Relaxed structures from a DFT study of Rh on C's site in SiC (F-43m)

They can include metastable forms and reference structures, such as a clean host or a free molecule. Learned potentials proposed many of the starting structures, and made any amorphous part.

A periodic cell (C35RhSi36, charge -1), relaxed in r2SCAN:
72
Lattice="0 -4.3567 8.7134 8.7134 0 4.3567 -4.3567 8.7134 0" pbc="T T T"
C -1.139 3.29 1.105
Si 2.164 4.341 2.204
Si -2.206 4.366 2.196
Si 0.002 6.502 2.196
Si 2.219 -0.068 2.254
Si -0.073 2.229 2.259
C 1.068 -1.117 3.298
C -1.116 1.088 3.308
C 3.287 1.081 3.311
C 1.077 3.289 3.318
C -1.102 5.43 3.286
C 3.254 5.438 3.277
C 1.086 7.602 3.273
Si 4.284 8.645 4.313
Si -0.01 -0.004 4.375
Si 4.37 -0.012 4.367
Si 2.173 2.179 4.367
Si 6.524 2.177 4.368
Si -0.016 4.36 4.394
Si 4.345 4.353 4.36
Si -2.187 6.518 4.373
Si 2.166 6.515 4.364
C 3.265 -1.097 5.409
C 3.242 7.599 5.449
C 1.089 1.089 5.45
C 5.449 1.082 5.466
C -1.103 3.254 5.454
C 3.263 3.269 5.45
C -3.281 5.429 5.468
C 5.423 5.449 5.458
C 1.085 5.454 5.459
Si -0.028 -2.194 6.545
Si 4.36 -2.15 6.544
Si 2.209 0.002 6.532
Si 6.549 -0.001 6.549
Si -0.01 2.172 6.544
Si 4.356 2.194 6.541
Si -2.199 4.325 6.548
Si 2.168 4.35 6.546
Si 4.336 6.531 6.548
C 1.012 -1.065 7.596
C 5.494 -1.096 7.627
C -1.105 1.084 7.63
C 3.267 1.13 7.623
C -3.295 3.219 7.607
C 1.08 3.254 7.631
C 5.441 3.266 7.641
C -1.06 5.366 7.588
C 3.259 5.428 7.638
Si 2.671 -1.689 8.221
Si 6.534 -2.185 8.719
Si -0.024 -0.004 8.728
Si 4.356 -0.009 8.676
Si -2.193 2.169 8.72
Si 2.171 2.177 8.714
Si 6.52 2.176 8.734
Si -0.016 4.327 8.724
Si 4.342 4.34 8.728
Rh 1.359 -2.983 9.529
C 5.422 -3.28 9.8
C 7.61 -1.099 9.812
C 1.089 1.065 9.81
C 5.429 1.079 9.801
C -1.076 3.216 9.822
C 3.251 3.253 9.813
C 3.298 -1.067 9.879
Si 4.353 -2.192 10.914
Si 6.521 -0.007 10.898
Si 4.34 2.147 10.883
Si 2.149 4.338 10.885
C 7.571 -3.282 11.964
C 5.442 -1.094 11.994

A periodic cell (C35RhSi36, charge +1), relaxed in r2SCAN:
72
Lattice="0 -4.3567 8.7134 8.7134 0 4.3567 -4.3567 8.7134 0" pbc="T T T"
Rh 1.092 1.092 1.089
C -1.132 3.312 1.083
Si -2.212 4.39 2.189
Si 0.029 6.493 2.181
Si -0.171 2.35 2.349
Si 2.354 -0.18 2.353
C 1.079 -1.133 3.315
C -1.127 1.085 3.312
C 3.315 1.093 3.306
C 1.102 3.307 3.305
C -1.09 5.442 3.279
C 3.266 5.435 3.264
C 1.092 7.61 3.265
Si 2.158 6.497 4.349
Si 0 0.004 4.37
Si 4.397 -0.008 4.383
Si 2.185 2.185 4.361
Si 6.525 2.181 4.359
Si -0.007 4.373 4.388
Si 4.357 4.356 4.355
Si -2.173 6.505 4.396
C 3.279 -1.09 5.447
C 1.088 1.106 5.429
C 3.276 3.268 5.445
C 1.101 5.438 5.448
C 5.429 5.46 5.445
C 5.463 1.093 5.462
C -1.093 3.267 5.452
C -3.274 5.428 5.464
C 3.225 7.584 5.454
Si -0.004 -2.181 6.525
Si 2.189 0.034 6.5
Si 6.536 0.004 6.541
Si -0.002 2.179 6.535
Si 4.363 2.186 6.537
Si -2.185 4.349 6.537
Si 2.186 4.349 6.538
Si 0.036 6.542 6.514
Si 4.349 6.529 6.539
C 5.452 -1.089 7.621
C 1.082 -1.049 7.576
C -1.09 1.086 7.62
C 3.275 1.091 7.615
C -3.267 3.22 7.589
C 1.091 3.26 7.62
C 5.441 3.274 7.631
C -1.05 5.434 7.58
C 3.265 5.442 7.628
Si 2.352 -2.009 8.535
Si 6.537 -2.178 8.71
Si 0 0.008 8.709
Si 4.386 0.022 8.699
Si -2.182 2.163 8.712
Si 2.179 2.171 8.704
Si 6.509 2.193 8.746
Si 0.007 4.349 8.704
Si 4.347 4.354 8.719
C 5.433 -3.27 9.784
C 3.314 -1.057 9.806
C 7.62 -1.09 9.802
C 1.105 1.066 9.795
C 5.445 1.086 9.809
C -1.047 3.217 9.791
C 3.259 3.257 9.799
Si 4.372 -2.181 10.887
Si 2.185 -0.004 10.886
Si 6.536 -0.003 10.895
Si 4.343 2.144 10.865
Si 2.146 4.345 10.858
C 7.577 -3.262 11.94
C 5.446 -1.089 11.981
Si 4.183 4.186 12.902

A periodic cell (C35RhSi36, atomic moments summing to 0.4 μB), relaxed in r2SCAN:
72
Lattice="0 -4.3567 8.7134 8.7134 0 4.3567 -4.3567 8.7134 0" pbc="T T T"
C -1.129 3.295 1.098
Si -2.204 4.372 2.191
Si 2.17 4.352 2.192
Si 0.009 6.503 2.188
Si 2.238 -0.092 2.273
Si -0.091 2.242 2.271
C 1.073 -1.124 3.306
C -1.123 1.087 3.308
C 3.295 1.084 3.303
C 1.085 3.291 3.303
C -1.096 5.435 3.282
C 3.262 5.438 3.27
C 1.087 7.607 3.268
Si 4.26 8.623 4.296
Si -0.007 0.001 4.368
Si 4.379 -0.006 4.368
Si 2.179 2.184 4.358
Si 6.528 2.18 4.365
Si -0.008 4.362 4.382
Si 4.351 4.356 4.359
Si -2.182 6.514 4.377
Si 2.168 6.512 4.355
C 3.272 -1.094 5.428
C 1.087 1.101 5.436
C 3.268 3.267 5.447
C 1.096 5.445 5.446
C 5.453 1.087 5.46
C -1.096 3.264 5.452
C -3.277 5.434 5.467
C 5.428 5.452 5.455
C 3.233 7.593 5.453
Si -0.021 -2.188 6.534
Si 2.196 0.032 6.503
Si 6.543 0.004 6.541
Si -0.006 2.179 6.539
Si 4.363 2.191 6.535
Si -2.196 4.337 6.54
Si 2.179 4.351 6.539
Si 0.032 6.55 6.515
Si 4.343 6.531 6.543
C 5.47 -1.091 7.625
C 1.042 -1.046 7.578
C -1.098 1.092 7.628
C 3.271 1.111 7.621
C -3.283 3.228 7.605
C 1.087 3.259 7.625
C 5.439 3.271 7.638
C -1.047 5.394 7.578
C 3.261 5.436 7.634
Si 2.604 -1.756 8.288
Si 6.535 -2.183 8.718
Si -0.016 0.006 8.723
Si 4.385 0.023 8.695
Si -2.191 2.171 8.721
Si 2.174 2.177 8.713
Si 6.521 2.187 8.736
Si -0.002 4.336 8.722
Si 4.346 4.35 8.725
Rh 1.318 -3.032 9.569
C 5.428 -3.274 9.796
C 7.613 -1.091 9.807
C 1.095 1.068 9.804
C 5.441 1.093 9.809
C -1.068 3.224 9.812
C 3.255 3.258 9.807
C 3.315 -1.051 9.851
Si 4.365 -2.188 10.907
Si 6.53 0 10.9
Si 4.344 2.156 10.882
Si 2.153 4.345 10.88
C 7.58 -3.274 11.959
C 5.446 -1.089 11.989

A periodic cell (C35RhSi36, atomic moments summing to 0.3 μB), relaxed in r2SCAN:
72
Lattice="0 -4.3567 8.7134 8.7134 0 4.3567 -4.3567 8.7134 0" pbc="T T T"
Rh 1.072 1.244 1.105
C -1.142 3.313 1.074
Si -2.213 4.385 2.192
Si 0.022 6.501 2.181
Si 2.301 -0.134 2.294
Si -0.246 2.39 2.423
C 1.084 -1.131 3.303
C -1.152 1.065 3.334
C 3.31 1.085 3.299
C 1.111 3.305 3.311
C -1.09 5.44 3.275
C 3.267 5.433 3.264
C 1.094 7.606 3.263
Si 2.169 6.505 4.346
Si -0.002 -0.01 4.365
Si 4.389 -0.015 4.372
Si 2.19 2.177 4.355
Si 6.528 2.174 4.354
Si 4.355 4.35 4.352
Si -0.011 4.369 4.386
Si -2.173 6.511 4.384
C 3.28 -1.096 5.443
C 1.088 1.099 5.426
C 3.276 3.262 5.444
C 1.108 5.44 5.44
C 5.427 5.459 5.444
C 3.23 7.585 5.449
C 5.462 1.086 5.46
C -1.092 3.261 5.451
C -3.27 5.425 5.46
Si -0.005 -2.188 6.529
Si 2.193 0.024 6.501
Si 6.537 -0.009 6.541
Si -0.002 2.178 6.536
Si 4.361 2.183 6.537
Si -2.18 4.339 6.54
Si 2.189 4.346 6.537
Si 0.039 6.539 6.511
Si 4.345 6.533 6.541
C 1.079 -1.055 7.572
C 5.451 -1.095 7.622
C -1.087 1.082 7.62
C 3.276 1.085 7.615
C -3.269 3.223 7.595
C 1.097 3.254 7.618
C 5.437 3.268 7.632
C -1.028 5.417 7.56
C 3.264 5.439 7.628
Si 2.405 -1.996 8.489
Si 6.537 -2.179 8.708
Si 0.002 0 8.708
Si 4.386 0.015 8.697
Si -2.179 2.166 8.709
Si 2.184 2.169 8.702
Si 6.505 2.189 8.749
Si 0.007 4.337 8.701
Si 4.345 4.349 8.716
C 5.435 -3.278 9.785
C 3.321 -1.061 9.813
C 7.621 -1.098 9.805
C 1.104 1.064 9.796
C 5.439 1.086 9.818
C -1.052 3.217 9.794
C 3.261 3.252 9.8
Si 4.37 -2.188 10.89
Si 2.188 -0.01 10.888
Si 6.537 -0.009 10.897
Si 4.344 2.151 10.879
Si 2.155 4.34 10.866
C 7.586 -3.272 11.946
C 5.446 -1.096 11.982
Si 4.237 4.224 12.953

A periodic cell (C71RhSi72, charge -1), relaxed in r2SCAN:
144
Lattice="-8.7134 -6.535 6.535 -8.7134 -6.535 -6.535 8.7134 -6.535 6.535" pbc="T T T"
Si -6.488 -6.598 -4.293
C -7.628 -7.651 -3.243
C -5.418 -5.455 -3.229
Si -13.055 -10.854 -2.192
Si -10.87 -8.71 -2.185
Si -6.536 -8.731 -2.165
Si -8.713 -6.533 -2.174
Si -4.342 -6.545 -2.157
C -5.44 -11.982 -1.087
C -11.926 -9.797 -1.095
C -7.624 -9.814 -1.08
C -3.266 -9.803 -1.092
C -9.795 -7.62 -1.087
C -5.445 -7.635 -1.084
C -3.262 -5.449 -1.077
Si -8.71 -13.071 0.007
Si -10.88 -10.892 -0.001
Si -6.531 -10.897 0.003
Si -2.179 -10.892 -0.002
Si -8.717 -8.719 0.001
Si -4.353 -8.716 0.003
Si -0.014 -8.711 0.007
Si -6.535 -6.542 0.001
Si -2.174 -6.532 0.006
Si -4.358 -4.36 0.005
Si 0 -4.359 -0.001
Si -2.186 -2.193 -0.005
C -9.802 -14.16 1.094
C -5.441 -14.151 1.085
C -11.984 -11.985 1.088
C -7.621 -11.98 1.089
C -3.263 -11.982 1.089
C -9.801 -9.808 1.096
C -5.442 -9.806 1.088
C -1.126 -9.776 1.097
C -7.624 -7.631 1.088
C -3.275 -7.616 1.09
C 1.092 -7.629 1.088
C -5.45 -5.453 1.087
C -1.078 -5.449 1.092
C -3.261 -3.278 1.086
C 1.091 -3.271 1.091
C -1.107 -1.113 1.09
Si -8.709 -15.247 2.181
Si -10.893 -13.074 2.181
Si -6.531 -13.065 2.174
Si -2.175 -13.071 2.179
Si -13.065 -10.902 2.193
Si -8.713 -10.899 2.178
Si -4.352 -10.891 2.177
Si -0.06 -10.844 2.243
Si -10.896 -8.715 2.171
Si -6.532 -8.719 2.175
Si -2.195 -8.697 2.188
Si 2.173 -8.712 2.193
Si -8.711 -6.54 2.178
Si -4.358 -6.53 2.182
Si 0.004 -6.539 2.183
Si -2.169 -4.362 2.176
Si 2.179 -4.359 2.184
Si 0 -2.184 2.177
C -11.977 -14.166 3.274
C -3.263 -14.158 3.266
C -7.617 -14.147 3.259
C -9.805 -11.984 3.267
C -5.443 -11.974 3.259
C -1.111 -11.982 3.292
C -11.975 -9.806 3.272
C -7.623 -9.814 3.257
C -3.271 -9.8 3.273
C 1.085 -9.777 3.308
C -9.805 -7.632 3.259
C -5.446 -7.632 3.26
C -1.089 -7.621 3.274
C 3.269 -7.621 3.272
C -3.257 -5.443 3.26
C 1.092 -5.45 3.273
C -1.08 -3.272 3.263
C 3.271 -3.276 3.276
Si -6.495 -15.236 4.34
Si -4.349 -13.051 4.349
Si -8.72 -8.734 4.339
Si -10.883 -15.252 4.359
Si -8.712 -13.072 4.354
Si -10.892 -10.898 4.359
Si -6.533 -10.896 4.355
Si -2.186 -10.887 4.372
Si 2.18 -10.893 4.363
Si -4.359 -8.711 4.361
Si -0.002 -8.697 4.378
Si 4.355 -8.718 4.356
Si -6.542 -6.555 4.352
Si -2.179 -6.532 4.359
Si 2.184 -6.536 4.362
Si -0.002 -4.362 4.36
Si 4.362 -4.363 4.357
C -7.69 -16.298 5.403
C -9.806 -14.153 5.448
C -5.438 -14.108 5.437
C -7.629 -11.979 5.444
C 1.093 -11.983 5.448
C -9.803 -9.811 5.443
C -5.446 -9.806 5.446
C -7.632 -7.666 5.419
C -3.259 -7.631 5.448
C 5.444 -7.631 5.442
C -5.403 -5.516 5.402
C -3.265 -11.976 5.453
C -1.089 -9.8 5.453
C 3.27 -9.805 5.45
C 1.095 -7.616 5.459
C -1.084 -5.453 5.451
Si -6.037 -16.932 6.035
Si -4.342 -15.236 6.493
Si -6.534 -13.06 6.531
Si -2.171 -13.066 6.535
Si -4.36 -10.896 6.537
Si 0.003 -10.89 6.535
Si -6.535 -8.719 6.535
Si -2.175 -8.715 6.54
Si 2.184 -8.713 6.54
Si -8.772 -6.596 6.487
Si -4.354 -6.555 6.542
Si 4.363 -6.536 6.534
Rh -7.327 -18.22 7.333
C -3.26 -14.15 7.615
C -5.451 -11.979 7.629
C -1.078 -11.983 7.622
C -3.26 -9.815 7.624
C 1.089 -9.801 7.623
C -5.419 -7.666 7.635
C -5.406 -16.302 7.691
Si -4.359 -13.073 8.705
Si -2.172 -10.898 8.708
Si 2.181 -10.891 8.705
Si -4.34 -8.736 8.722
Si 4.366 -8.71 8.695
C 3.276 -9.797 9.749
C -3.274 -11.984 9.79
C 1.091 -11.984 9.805
C -1.091 -9.806 9.794
Si -2.194 -13.081 10.873
Si -0.014 -10.9 10.886
C -1.125 -11.99 11.953

A periodic cell (C71RhSi72, charge +1), relaxed in r2SCAN:
144
Lattice="-8.7134 -6.535 6.535 -8.7134 -6.535 -6.535 8.7134 -6.535 6.535" pbc="T T T"
Si -6.366 -6.705 -4.187
C -7.629 -7.667 -3.224
C -5.402 -5.441 -3.226
Si -10.885 -8.711 -2.182
Si -8.714 -6.535 -2.164
Si -6.53 -8.75 -2.142
Si -4.322 -6.544 -2.144
C -11.974 -9.796 -1.094
C -7.628 -9.821 -1.073
C -3.268 -9.801 -1.091
C -9.802 -7.625 -1.088
C -5.443 -7.629 -1.084
C -3.256 -5.443 -1.073
Si -8.713 -13.064 0.007
Si -10.889 -10.89 -0.004
Si -6.533 -10.901 0.006
Si -2.192 -10.89 -0.001
Si -8.717 -8.719 0.003
Si -4.357 -8.716 0.004
Si -0.001 -8.698 -0.002
Si -6.538 -6.537 0
Si -2.172 -6.532 0.008
Si -4.365 -4.362 0.005
Si -2.209 -2.212 -0.011
C -9.806 -14.156 1.09
C -5.441 -14.157 1.09
C -11.982 -11.98 1.086
C -7.624 -11.981 1.09
C -3.266 -11.981 1.089
Rh 1.088 -11.98 1.087
C -9.808 -9.804 1.089
C -5.444 -9.806 1.089
C -1.132 -9.759 1.084
C -7.625 -7.628 1.085
C -3.28 -7.611 1.089
C 1.091 -7.627 1.087
C -5.457 -5.446 1.09
C -1.078 -5.448 1.09
C -3.275 -3.284 1.092
C 1.087 -3.265 1.089
C -1.13 -1.131 1.093
Si -8.714 -15.243 2.174
Si -10.892 -13.07 2.178
Si -6.532 -13.063 2.171
Si -2.191 -13.07 2.178
Si -13.055 -10.892 2.177
Si -8.717 -10.899 2.17
Si -4.358 -10.889 2.18
Si -10.896 -8.714 2.172
Si -6.535 -8.716 2.172
Si -2.211 -8.679 2.19
Si 2.178 -8.7 2.177
Si -8.711 -6.538 2.173
Si -4.366 -6.529 2.176
Si 0.005 -6.535 2.181
Si -2.168 -4.362 2.173
Si 2.174 -4.357 2.182
Si -0.001 -2.193 2.179
Si -0.169 -10.722 2.348
C -11.975 -14.164 3.272
C -3.267 -14.16 3.267
C -7.627 -14.14 3.252
C -9.808 -11.98 3.265
C -5.444 -11.979 3.265
C -1.131 -11.986 3.309
C -11.982 -9.801 3.267
C -7.624 -9.817 3.25
C -3.274 -9.798 3.273
C 1.095 -9.761 3.309
C -9.806 -7.628 3.256
C -5.449 -7.625 3.265
C -1.09 -7.618 3.273
C 3.267 -7.623 3.267
C -3.256 -5.449 3.253
C 1.092 -5.448 3.271
C -1.086 -3.272 3.269
C 3.271 -3.273 3.274
Si -6.529 -15.211 4.32
Si -8.721 -8.745 4.321
Si -6.536 -6.535 4.342
Si -4.321 -4.347 4.324
Si -10.885 -15.251 4.36
Si -8.716 -13.064 4.352
Si -4.356 -13.065 4.352
Si -10.894 -10.894 4.355
Si -6.535 -10.894 4.352
Si -2.209 -10.88 4.39
Si 2.179 -10.891 4.371
Si -4.364 -8.71 4.359
Si -0.004 -8.68 4.391
Si 4.351 -8.716 4.354
Si -2.178 -6.532 4.359
Si 2.181 -6.533 4.361
Si -0.001 -4.364 4.36
Si 4.358 -4.362 4.359
C -7.629 -16.293 5.402
C -9.803 -14.155 5.445
C -5.443 -14.151 5.44
C -7.625 -11.979 5.442
C 1.088 -11.979 5.443
C -9.804 -9.809 5.439
C -5.448 -9.804 5.445
C 3.268 -9.803 5.447
C -7.62 -7.667 5.402
C -3.267 -7.626 5.444
C 5.443 -7.63 5.438
C -5.404 -5.451 5.402
C -1.091 -5.448 5.449
C 3.273 -5.448 5.449
C -3.279 -11.982 5.458
C -1.091 -9.797 5.453
C 1.094 -7.611 5.463
Si -6.365 -17.256 6.363
Si -8.883 -6.704 6.363
Si -4.325 -15.214 6.523
Si -6.538 -13.066 6.53
Si -2.171 -13.063 6.536
Si -8.713 -10.894 6.532
Si -4.365 -10.894 6.539
Si 0.004 -10.886 6.538
Si -6.537 -8.728 6.535
Si -2.178 -8.711 6.539
Si 2.183 -8.712 6.541
Si -4.342 -6.535 6.533
Si 4.358 -6.54 6.533
C -5.403 -16.296 7.628
C -3.259 -14.142 7.624
C -5.457 -11.978 7.623
C -1.08 -11.98 7.622
C -3.255 -9.818 7.62
C 1.091 -9.799 7.626
C -5.402 -7.667 7.618
Si -4.367 -13.065 8.707
Si -2.169 -10.897 8.71
Si 2.177 -10.888 8.714
Si -4.323 -8.749 8.722
Si 4.359 -8.713 8.708
C -3.279 -11.979 9.786
C 1.087 -11.982 9.804
C -1.088 -9.8 9.799
C 3.272 -9.797 9.798
Si -2.21 -13.08 10.855
Si 0 -10.89 10.876
C -1.132 -11.974 11.936

A periodic cell (C71RhSi72, atomic moments summing to 0.4 μB), relaxed in r2SCAN:
144
Lattice="-8.7134 -6.535 6.535 -8.7134 -6.535 -6.535 8.7134 -6.535 6.535" pbc="T T T"
Si -6.467 -6.627 -4.264
C -7.627 -7.659 -3.233
C -5.417 -5.453 -3.225
Si -10.876 -8.71 -2.183
Si -6.531 -8.736 -2.157
Si -8.71 -6.538 -2.17
Si -4.337 -6.546 -2.154
C -5.443 -11.981 -1.087
C -11.956 -9.8 -1.096
C -7.624 -9.815 -1.078
C -3.266 -9.806 -1.088
C -9.798 -7.625 -1.085
C -5.443 -7.633 -1.081
C -3.257 -5.449 -1.078
Si -8.715 -13.067 0.006
Si -10.887 -10.895 0.001
Si -6.534 -10.897 0.004
Si -2.182 -10.895 0.001
Si -8.714 -8.719 0.004
Si -4.353 -8.718 0.004
Si -0.01 -8.706 0.01
Si -6.536 -6.542 0.002
Si -2.172 -6.535 0.005
Si -4.359 -4.364 0.001
Si -2.194 -2.2 -0.008
C -11.985 -11.984 1.091
C -7.625 -11.98 1.086
C -3.264 -11.984 1.09
C -9.804 -9.808 1.09
C -5.442 -9.808 1.088
C -1.124 -9.775 1.095
C -7.623 -7.631 1.09
C -3.275 -7.615 1.089
C 1.09 -7.626 1.091
C -5.451 -5.449 1.087
C -1.079 -5.447 1.087
C -3.272 -3.278 1.086
C 1.09 -3.272 1.09
C -1.119 -1.124 1.095
Si -10.893 -13.075 2.181
Si -6.532 -13.059 2.167
Si -2.182 -13.072 2.181
Si -13.064 -10.904 2.192
Si -8.714 -10.9 2.174
Si -4.353 -10.892 2.177
Si -10.892 -8.719 2.176
Si -6.533 -8.722 2.175
Si -2.198 -8.695 2.187
Si 2.169 -8.705 2.193
Si -8.712 -6.542 2.176
Si -4.362 -6.534 2.175
Si 0 -6.534 2.182
Si -2.167 -4.358 2.167
Si 2.177 -4.36 2.182
Si 0.003 -2.188 2.18
Si -0.087 -10.826 2.271
C -7.626 -14.139 3.246
C -3.248 -5.45 3.247
C -11.974 -14.168 3.274
C -3.267 -14.162 3.269
C -9.804 -11.985 3.266
C -5.442 -11.98 3.261
C -1.118 -11.988 3.302
C -11.979 -9.806 3.271
C -7.623 -9.818 3.255
C -3.272 -9.8 3.273
C 1.087 -9.775 3.31
C -9.804 -7.632 3.263
C -5.447 -7.631 3.262
C -1.09 -7.62 3.272
C 3.266 -7.62 3.272
C 1.088 -5.447 3.271
C -1.085 -3.272 3.266
C 3.268 -3.277 3.274
Si -6.519 -15.21 4.316
Si -8.717 -8.74 4.336
Si -6.543 -6.551 4.346
Si -4.319 -4.34 4.314
Si -10.885 -15.255 4.362
Si -8.713 -13.068 4.355
Si -4.352 -13.058 4.353
Si -10.891 -10.898 4.357
Si -6.532 -10.896 4.352
Si -2.194 -10.887 4.377
Si 2.179 -10.895 4.369
Si -4.361 -8.714 4.361
Si -0.005 -8.693 4.382
Si 4.351 -8.719 4.356
Si -2.18 -6.536 4.359
Si 2.179 -6.532 4.362
Si -0.001 -4.361 4.362
Si 4.359 -4.361 4.359
C -7.667 -16.288 5.394
C -9.802 -14.157 5.446
C -5.443 -14.135 5.441
C -7.623 -11.981 5.442
C 1.09 -11.984 5.45
C -9.803 -9.812 5.443
C -5.446 -9.81 5.446
C -7.627 -7.666 5.417
C -3.265 -7.63 5.448
C 5.44 -7.632 5.442
C -5.394 -5.492 5.394
C -1.092 -5.449 5.448
C -3.27 -11.98 5.456
C -1.09 -9.802 5.453
C 3.267 -9.803 5.452
C 1.089 -7.611 5.458
Si -6.106 -17.001 6.106
Si -4.317 -15.209 6.517
Si -6.536 -13.062 6.535
Si -2.165 -13.061 6.536
Si -8.709 -10.895 6.532
Si -4.36 -10.896 6.54
Si 0.003 -10.891 6.537
Si -6.534 -8.725 6.535
Si -2.179 -8.717 6.539
Si 2.179 -8.709 6.536
Si -8.8 -6.627 6.468
Si -4.35 -6.551 6.546
Si 4.359 -6.535 6.533
Rh -7.384 -18.278 7.387
C -3.248 -14.14 7.626
C -5.451 -11.982 7.627
C -1.078 -11.98 7.626
C -3.259 -9.816 7.626
C 1.088 -9.799 7.621
C -5.418 -7.666 7.631
C -1.092 -7.624 7.626
C 3.27 -7.619 7.62
C -5.396 -16.288 7.668
Si -4.361 -13.069 8.711
Si -2.174 -10.899 8.712
Si 2.176 -10.891 8.702
Si -4.338 -8.739 8.724
Si -0.001 -8.713 8.709
Si 4.361 -8.709 8.7
C -3.276 -11.984 9.794
C 1.091 -11.983 9.803
C -1.089 -9.805 9.797
C 3.27 -9.799 9.774
Si -2.198 -13.081 10.872
Si -0.011 -10.903 10.883
C -1.125 -11.988 11.951

A periodic cell (C35RhSi36, net moment 1 μB), relaxed in HSE06:
72
Lattice="0 -4.3567 8.7134 8.7134 0 4.3567 -4.3567 8.7134 0" pbc="T T T"
C -1.129 3.292 1.098
Si -2.203 4.372 2.191
Si 2.169 4.352 2.191
Si 0.008 6.508 2.189
Si 2.233 -0.087 2.269
Si -0.09 2.236 2.267
C 1.073 -1.12 3.304
C -1.122 1.085 3.306
C 3.291 1.084 3.303
C 1.083 3.29 3.3
C -1.097 5.439 3.281
C 3.262 5.437 3.269
C 1.088 7.609 3.27
Si 4.265 8.627 4.304
Si -0.011 -0.003 4.369
Si 4.376 -0.006 4.369
Si -2.189 2.188 4.378
Si 2.178 2.187 4.356
Si 6.526 2.179 4.364
Si -0.01 4.361 4.379
Si 4.351 4.355 4.36
Si -2.184 6.516 4.377
Si 2.172 6.515 4.354
C 3.269 -1.092 5.434
C 1.079 1.108 5.43
C 3.268 3.267 5.449
C 1.103 5.439 5.439
C 5.452 1.086 5.462
C -1.097 3.267 5.454
C -3.277 5.432 5.464
C 5.428 5.452 5.454
C 3.235 7.594 5.456
Si -0.018 -2.192 6.536
Si 2.188 0.039 6.496
Si 6.539 0 6.544
Si -0.009 2.181 6.541
Si 4.36 2.189 6.538
Si -2.198 4.338 6.542
Si 2.179 4.349 6.542
Si 0.038 6.544 6.506
Si 4.343 6.53 6.545
C 5.462 -1.094 7.627
C 1.044 -1.045 7.577
C -1.095 1.087 7.63
C 3.269 1.104 7.622
C -3.283 3.229 7.609
C 1.086 3.259 7.628
C 5.44 3.269 7.636
C -1.047 5.398 7.577
C 3.26 5.436 7.634
Si 2.606 -1.754 8.286
Si 6.533 -2.183 8.718
Si -0.015 0.003 8.726
Si 4.392 0.03 8.702
Si -2.188 2.17 8.719
Si 2.175 2.176 8.713
Si -0.004 4.337 8.722
Si 4.345 4.348 8.723
Rh 1.329 -3.022 9.558
C 5.429 -3.275 9.796
C 3.315 -1.051 9.847
C 7.613 -1.096 9.809
C 1.094 1.071 9.805
C 5.45 1.098 9.815
C -1.071 3.226 9.812
C 3.257 3.257 9.807
Si 4.362 -2.191 10.905
Si 6.531 -0.004 10.902
Si 4.345 2.157 10.884
Si 2.155 4.344 10.88
C 7.581 -3.275 11.962
C 5.442 -1.092 11.988

A periodic cell (C35RhSi36, net moment 1 μB), relaxed in DD-RSH-CAM:
72
Lattice="0 -4.3567 8.7134 8.7134 0 4.3567 -4.3567 8.7134 0" pbc="T T T"
C -1.128 3.292 1.097
Si -2.202 4.372 2.191
Si 2.169 4.352 2.19
Si 0.008 6.508 2.189
Si 2.233 -0.088 2.27
Si -0.091 2.236 2.268
C 1.073 -1.121 3.305
C -1.123 1.084 3.307
C 3.291 1.085 3.301
C 1.084 3.29 3.298
C -1.097 5.439 3.281
C 3.263 5.437 3.268
C 1.088 7.609 3.269
Si 4.264 8.626 4.303
Si -0.01 -0.002 4.369
Si 4.375 -0.006 4.368
Si -2.189 2.189 4.378
Si 2.179 2.188 4.356
Si 6.526 2.179 4.364
Si -0.01 4.361 4.378
Si 4.351 4.355 4.359
Si -2.183 6.516 4.377
Si 2.171 6.515 4.353
C 3.269 -1.092 5.434
C 1.08 1.108 5.43
C 3.269 3.267 5.448
C 1.104 5.44 5.438
C 5.452 1.086 5.461
C -1.096 3.267 5.453
C -3.277 5.433 5.464
C 5.429 5.452 5.453
C 3.235 7.594 5.456
Si -0.018 -2.191 6.536
Si 2.189 0.039 6.496
Si 6.539 0 6.544
Si -0.009 2.182 6.541
Si 4.36 2.189 6.538
Si -2.197 4.338 6.542
Si 2.179 4.349 6.541
Si 0.038 6.544 6.506
Si 4.343 6.529 6.545
C 5.462 -1.094 7.627
C 1.045 -1.045 7.577
C -1.095 1.088 7.629
C 3.269 1.103 7.622
C -3.282 3.231 7.61
C 1.086 3.26 7.627
C 5.44 3.269 7.636
C -1.046 5.399 7.576
C 3.26 5.436 7.634
Si 2.596 -1.763 8.296
Si 6.534 -2.183 8.717
Si -0.014 0.004 8.725
Si 4.392 0.03 8.701
Si -2.188 2.17 8.719
Si 2.175 2.177 8.713
Si -0.003 4.338 8.722
Si 4.345 4.349 8.723
Rh 1.321 -3.03 9.566
C 5.43 -3.275 9.796
C 3.316 -1.05 9.847
C 7.613 -1.095 9.809
C 1.094 1.071 9.804
C 5.449 1.098 9.815
C -1.071 3.227 9.811
C 3.257 3.257 9.807
Si 4.363 -2.19 10.904
Si 6.532 -0.003 10.902
Si 4.346 2.159 10.884
Si 2.155 4.344 10.881
C 7.583 -3.274 11.963
C 5.442 -1.091 11.988
